Relaxed structures: ZrN

In ZrN, every Zr atom was replaced by Sc, Ti, Nb or In. Each began in the structure of ZrN, and the atoms and the lattice relaxed within its symmetry.

ScN (Fm-3m), relaxed in BLYP (SIESTA):
{"group": "Fm-3m", "cell": {"a": 4.562}, "sites": [["N", "4b", 0, 0, 0.5], ["Sc", "4a", 0, 0, 0]]}

NbN (Fm-3m), unstable to distortion according to a learned potential, relaxed in BLYP (SIESTA):
{"group": "Fm-3m", "cell": {"a": 4.489}, "sites": [["N", "4b", 0, 0, 0.5], ["Nb", "4a", 0, 0, 0]]}

InN (Fm-3m), relaxed in BLYP (SIESTA):
{"group": "Fm-3m", "cell": {"a": 4.819}, "sites": [["In", "4a", 0, 0, 0], ["N", "4b", 0, 0, 0.5]]}
